Relaxed structures: Ge2Si3

One point defect at a time was put into Ge2Si3: Ge vacancy (next to 2 Ge and 2 Si); Si interstitial. The perfect cell has 50 atoms. Its lattice was held, and the atoms relaxed.

Ge2Si3 (Imma), relaxed in r2SCAN+rVV10:
{"group": "Imma", "cell": {"a": 3.902, "b": 3.904, "c": 27.508}, "sites": [["Ge", "4e", 0, 0.25, 0.0746], ["Ge", "4e", 0, 0.25, 0.2763], ["Si", "4e", 0, 0.25, 0.4759], ["Si", "4e", 0, 0.25, 0.6735], ["Si", "4e", 0, 0.25, 0.8748]]}

A neutral Ge vacancy (next to 2 Ge and 2 Si) in Ge2Si3 (Imma), 50-atom cell, relaxed in r2SCAN:
49
Lattice="-7.8204 3.9121 0 -3.9102 -7.8242 0 -5.8653 -1.9561 13.7865" pbc="T T T"
Si -9.797 -4.895 0.66
Si -5.865 -4.89 0.694
Si -9.754 -0.973 0.66
Si -5.871 -0.972 0.663
Si -1.95 -0.984 0.663
Ge -3.91 -0.978 2.047
Ge -7.855 -4.887 2.051
Ge -3.876 -4.893 2.051
Ge -7.807 -0.971 2.08
Ge -7.834 2.927 2.08
Si -7.809 -6.842 3.445
Si -3.921 -2.939 3.445
Si -11.736 -2.919 3.465
Si -7.815 -2.949 3.465
Si -7.82 0.978 3.496
Si -5.87 -6.59 4.77
Si -5.861 -3.191 4.77
Si -9.776 -2.934 4.8
Si -5.836 0.917 4.802
Si -9.804 1.039 4.802
Ge -13.652 -4.733 6.142
Ge -5.899 -1.136 6.142
Ge -9.565 -4.916 6.197
Ge -9.986 -0.952 6.197
Ge -11.644 -4.867 7.6
Ge -7.419 -4.907 7.609
Ge -12.133 -0.962 7.609
Ge -7.908 -1.001 7.6
Ge -3.91 -0.978 7.611
Si -11.731 -6.846 8.968
Si -7.792 -6.847 9.004
Si -7.799 -2.95 9
Si -11.752 -2.918 9
Si -11.759 0.978 9.004
Si -9.776 -6.83 10.312
Si -9.776 -2.934 10.318
Si -9.775 0.962 10.312
Si -13.684 -2.979 10.359
Si -5.867 -2.889 10.359
Ge -9.775 -8.768 11.743
Ge -13.686 -4.924 11.743
Ge -9.786 -4.887 11.721
Ge -13.686 -0.978 11.703
Ge -9.765 -0.981 11.721
Si -15.641 -4.89 13.129
Si -11.729 -4.904 13.135
Si -7.811 -4.889 13.106
Si -11.74 -0.979 13.106
Si -7.822 -0.964 13.135

A neutral Ge vacancy (next to 2 Ge and 2 Si) in Ge2Si3 (Imma), 50-atom cell, relaxed in PBEsol:
49
Lattice="-7.814 3.9092 0 -3.907 -7.8185 0 -5.8605 -1.9546 13.7585" pbc="T T T"
Si -9.799 -4.888 0.66
Si -5.86 -4.887 0.702
Si -9.736 -0.976 0.66
Si -5.864 -0.966 0.667
Si -1.95 -0.989 0.667
Ge -7.857 -4.884 2.049
Ge -3.864 -4.889 2.049
Ge -7.793 -0.976 2.091
Ge -3.907 -0.977 2.061
Ge -7.835 2.931 2.091
Si -7.791 -6.829 3.455
Si -7.795 -2.958 3.477
Si -11.74 -2.906 3.477
Si -3.93 -2.944 3.455
Si -7.814 0.977 3.499
Si -5.866 -6.468 4.805
Si -5.855 -3.305 4.805
Si -9.767 -2.932 4.79
Si -5.828 0.895 4.796
Si -9.8 1.06 4.796
Ge -13.639 -4.683 6.118
Ge -5.896 -1.181 6.118
Ge -9.546 -4.921 6.185
Ge -9.989 -0.943 6.185
Ge -7.363 -4.906 7.548
Ge -12.172 -0.958 7.548
Ge -11.63 -4.856 7.579
Ge -7.905 -1.008 7.579
Ge -3.907 -0.977 7.589
Si -11.721 -6.841 8.941
Si -7.786 -6.832 8.972
Si -7.792 -2.963 8.969
Si -11.743 -2.901 8.969
Si -11.749 0.968 8.972
Si -9.768 -6.819 10.282
Si -13.673 -2.979 10.327
Si -9.767 -2.932 10.289
Si -5.862 -2.885 10.327
Si -9.767 0.955 10.282
Ge -9.768 -8.758 11.714
Ge -13.674 -4.924 11.714
Ge -9.782 -4.882 11.697
Ge -13.674 -0.977 11.669
Ge -9.753 -0.981 11.697
Si -15.628 -4.887 13.1
Si -11.72 -4.9 13.115
Si -7.801 -4.887 13.078
Si -11.734 -0.977 13.078
Si -7.815 -0.964 13.115

A neutral Ge vacancy (next to 2 Ge and 2 Si) in Ge2Si3 (Imma), 50-atom cell, relaxed in r2SCAN+rVV10:
49
Lattice="-7.8033 3.9037 0 -3.9016 -7.8073 0 -5.8525 -1.9518 13.7539" pbc="T T T"
Si -9.781 -4.884 0.659
Si -5.852 -4.88 0.696
Si -9.728 -0.972 0.659
Si -5.857 -0.968 0.663
Si -1.947 -0.984 0.663
Ge -7.842 -4.877 2.045
Ge -3.862 -4.882 2.045
Ge -3.902 -0.976 2.048
Ge -7.787 -0.97 2.08
Ge -7.82 2.922 2.08
Si -7.789 -6.824 3.441
Si -3.915 -2.935 3.441
Si -11.712 -2.91 3.46
Si -7.796 -2.945 3.46
Si -7.803 0.976 3.492
Si -5.856 -6.534 4.768
Si -5.849 -3.225 4.768
Si -9.754 -2.928 4.791
Si -5.822 0.906 4.794
Si -9.785 1.046 4.794
Ge -13.62 -4.704 6.125
Ge -5.888 -1.152 6.125
Ge -9.536 -4.909 6.184
Ge -9.972 -0.947 6.184
Ge -11.614 -4.854 7.579
Ge -7.386 -4.895 7.585
Ge -12.122 -0.96 7.585
Ge -7.894 -1.001 7.579
Ge -3.902 -0.976 7.588
Si -11.705 -6.831 8.941
Si -7.775 -6.831 8.979
Si -11.726 -2.91 8.976
Si -7.782 -2.946 8.976
Si -11.733 0.975 8.979
Si -9.755 -6.813 10.285
Si -13.654 -2.976 10.333
Si -9.754 -2.928 10.293
Si -5.854 -2.88 10.333
Si -9.753 0.958 10.285
Ge -9.754 -8.746 11.715
Ge -13.656 -4.916 11.715
Ge -9.766 -4.877 11.693
Ge -13.656 -0.976 11.671
Ge -9.742 -0.979 11.693
Si -15.607 -4.88 13.097
Si -11.703 -4.893 13.106
Si -7.793 -4.879 13.073
Si -11.715 -0.977 13.073
Si -7.805 -0.962 13.106

A neutral Si interstitial in Ge2Si3 (Imma), 50-atom cell, relaxed in r2SCAN:
51
Lattice="-7.8204 3.9121 0 -3.9102 -7.8242 0 -5.8653 -1.9561 13.7865" pbc="T T T"
Si -9.779 -4.882 0.647
Si -5.862 -4.898 0.647
Si -5.865 -0.978 0.646
Si -9.773 -0.978 0.655
Si -1.957 -0.978 0.655
Ge -7.82 -4.89 2.014
Ge -3.909 -4.874 2.043
Ge -7.814 -0.961 2.029
Ge -3.916 -0.995 2.029
Ge -7.822 2.918 2.043
Si -7.903 -6.849 3.381
Si -11.731 -2.934 3.416
Si -7.738 -2.932 3.381
Si -3.906 -2.93 3.441
Si -7.825 0.974 3.441
Si -5.968 -6.868 4.722
Si -9.673 -2.912 4.722
Si -9.776 0.978 4.749
Si -5.84 -2.912 4.772
Si -5.891 0.956 4.772
Si -11.731 -2.934 5.98
Ge -13.75 -4.93 6.174
Ge -9.753 -4.921 6.157
Ge -5.888 -4.859 6.157
Ge -5.865 -0.978 6.184
Ge -9.712 -0.939 6.174
Ge -11.747 -4.962 7.672
Ge -7.82 -4.89 7.659
Ge -7.787 -0.992 7.667
Ge -3.944 -0.964 7.667
Ge -11.714 -0.907 7.672
Si -7.828 -6.842 9.043
Si -11.731 -2.934 9.033
Si -7.813 -2.939 9.043
Si -11.726 -6.91 9.095
Si -11.735 1.042 9.095
Si -13.69 -2.933 10.35
Si -9.771 -2.935 10.35
Si -9.766 -6.847 10.372
Si -5.875 -2.934 10.372
Si -9.776 0.978 10.382
Ge -9.776 -8.802 11.748
Ge -13.676 -4.883 11.745
Ge -9.772 -4.887 11.744
Ge -13.689 -0.982 11.744
Ge -9.785 -0.985 11.745
Si -15.639 -4.886 13.125
Si -11.726 -4.89 13.128
Si -7.82 -4.89 13.131
Si -11.736 -0.978 13.128
Si -7.823 -0.982 13.125

A neutral Si interstitial in Ge2Si3 (Imma), 50-atom cell, relaxed in PBEsol:
51
Lattice="-7.814 3.9092 0 -3.907 -7.8185 0 -5.8605 -1.9546 13.7585" pbc="T T T"
Si -9.771 -4.879 0.643
Si -5.857 -4.894 0.643
Si -5.86 -0.977 0.643
Si -9.767 -0.976 0.65
Si -1.954 -0.978 0.65
Ge -7.814 -4.887 2.007
Ge -3.906 -4.874 2.036
Ge -7.81 -0.959 2.021
Ge -3.911 -0.995 2.021
Ge -7.815 2.919 2.036
Si -7.893 -6.844 3.372
Si -11.721 -2.932 3.411
Si -7.735 -2.929 3.372
Si -3.903 -2.928 3.429
Si -7.818 0.974 3.429
Si -5.952 -6.862 4.705
Si -9.676 -2.911 4.705
Si -9.767 0.977 4.732
Si -5.836 -2.91 4.757
Si -5.885 0.955 4.757
Ge -9.746 -4.916 6.14
Ge -5.882 -4.857 6.14
Si -11.721 -2.932 6.053
Ge -13.735 -4.924 6.155
Ge -5.86 -0.977 6.164
Ge -9.707 -0.94 6.155
Ge -7.814 -4.887 7.639
Ge -7.782 -0.996 7.645
Ge -3.939 -0.958 7.645
Ge -11.737 -4.985 7.668
Ge -11.705 -0.879 7.668
Si -7.82 -6.835 9.023
Si -11.721 -2.932 9.003
Si -7.808 -2.938 9.023
Si -11.715 -6.925 9.091
Si -11.727 1.061 9.091
Si -13.677 -2.93 10.321
Si -9.765 -2.934 10.321
Si -9.752 -6.843 10.353
Si -5.876 -2.93 10.353
Si -9.767 0.977 10.369
Ge -9.767 -8.796 11.728
Ge -13.661 -4.874 11.721
Ge -9.764 -4.881 11.717
Ge -13.678 -0.983 11.717
Ge -9.781 -0.99 11.721
Si -15.624 -4.882 13.098
Si -11.713 -4.886 13.103
Si -7.814 -4.887 13.103
Si -11.728 -0.978 13.103
Si -7.818 -0.982 13.098

A neutral Si interstitial in Ge2Si3 (Imma), 50-atom cell, relaxed in r2SCAN+rVV10:
51
Lattice="-7.8033 3.9037 0 -3.9016 -7.8073 0 -5.8525 -1.9518 13.7539" pbc="T T T"
Si -9.758 -4.872 0.646
Si -5.848 -4.887 0.646
Si -5.852 -0.976 0.644
Si -9.752 -0.976 0.654
Si -1.953 -0.976 0.654
Ge -7.803 -4.88 2.009
Ge -3.9 -4.864 2.038
Ge -7.797 -0.959 2.024
Ge -3.908 -0.993 2.024
Ge -7.805 2.912 2.038
Si -7.888 -6.833 3.372
Si -11.705 -2.928 3.406
Si -7.719 -2.926 3.372
Si -3.897 -2.924 3.433
Si -7.808 0.972 3.433
Si -5.956 -6.854 4.708
Si -9.65 -2.905 4.708
Si -9.754 0.976 4.738
Si -5.826 -2.907 4.762
Si -5.879 0.955 4.762
Si -11.705 -2.928 5.977
Ge -9.732 -4.909 6.142
Ge -5.875 -4.85 6.142
Ge -13.718 -4.918 6.159
Ge -5.852 -0.976 6.168
Ge -9.691 -0.937 6.159
Ge -7.803 -4.88 7.639
Ge -7.77 -0.99 7.647
Ge -3.935 -0.962 7.647
Ge -11.722 -4.955 7.657
Ge -11.688 -0.901 7.657
Si -7.81 -6.827 9.019
Si -11.705 -2.928 9.013
Si -7.797 -2.932 9.019
Si -11.7 -6.898 9.075
Si -11.71 1.043 9.075
Si -9.743 -6.832 10.347
Si -13.66 -2.926 10.325
Si -9.75 -2.929 10.325
Si -5.864 -2.927 10.347
Si -9.754 0.976 10.358
Ge -9.754 -8.783 11.721
Ge -13.647 -4.872 11.717
Ge -9.751 -4.876 11.715
Ge -13.659 -0.979 11.715
Ge -9.763 -0.983 11.717
Si -15.605 -4.875 13.094
Si -11.7 -4.88 13.096
Si -7.803 -4.88 13.1
Si -11.71 -0.976 13.096
Si -7.805 -0.98 13.094
